Crystal record: CeY2In3 (P4/mmm)

This crystal was derived from LaY2In3 (P4/mmm) by replacing La by Ce.

The geometry is from PBEsol (VASP, 500 eV cutoff) under symmetry constraints. Single-point runs followed with the hybrid HSE06 (our DFT code) and the hybrid HISS (our DFT code). Values from the machine-learned potential PET-OMat-S follow a separate relaxation.

Computing times, on virtual CPUs of a shared AMD EPYC server
Method | k-points | One run
PBEsol (VASP) | 10×10×3 | not given
HSE06 (our DFT code) | 8×8×3 | 5.5 min on 6 CPUs
HISS (our DFT code) | 8×8×3 | 7.4 min on 6 CPUs
PET-OMat-S | n/a | under 1 s on 1 CPU
One run is the wall time to compute the 6-atom cell from scratch, at fixed geometry with those k-points, plus any analysis of its bands, orbitals and charges, which differs between methods.

PBEsol: Without U the 4f levels lie too near the Fermi level. HSE06: An open 4f shell can settle in one of several states, which need not be the lowest. HISS: An open 4f shell can settle in one of several states, which need not be the lowest. HSE06 tends to make a metal's bands too wide and its moments too large, so a GGA is often nearer to measurement. HISS tends to make a metal's bands too wide and its moments too large, so a GGA is often nearer to measurement. HISS is a doubly range-separated hybrid on PBE, with exact exchange only at middle range. The density of states is a broadened average over interpolated bands, and can be 20% or more from the value at the Fermi level itself. The spins were started parallel, and another order may lie lower.

The crystal is tetragonal, P4/mmm (No. 123), with a = 3.415 Å, c = 13.133 Å. Its sites are Y 2g (0, 0, 0.3371); In 1d (1/2, 1/2, 1/2), 2h (1/2, 1/2, 0.1718); Ce 1a (0, 0, 0).

Formation energy (eV/atom): PBEsol gives −0.484, PET-OMat-S gives −0.470
Spin moment per atom (μB): PBEsol gives 0.14, HSE06 gives 0.15, HISS gives 0.16
Volume per atom (Å³): PBEsol gives 25.53, PET-OMat-S gives 26.87
Bulk modulus (GPa): PET-OMat-S gives 51
Density of states at E_F (states/eV per atom): PBEsol gives 1.64, HSE06 gives 0.48, HISS gives 0.44
Shear modulus (GPa): PET-OMat-S gives 30
Debye temperature from elasticity (K): PET-OMat-S gives 230

It has no band gap in PBEsol. It has none in HSE06 or HISS either. Local-orbital PBEsol in the program CP2K has no result, as it didn't converge within the allowed steps. r2SCAN in our DFT code has no result, as it didn't converge within the allowed steps.

At 0 K, PBEsol in our DFT code finds no imaginary vibration at the zone centre.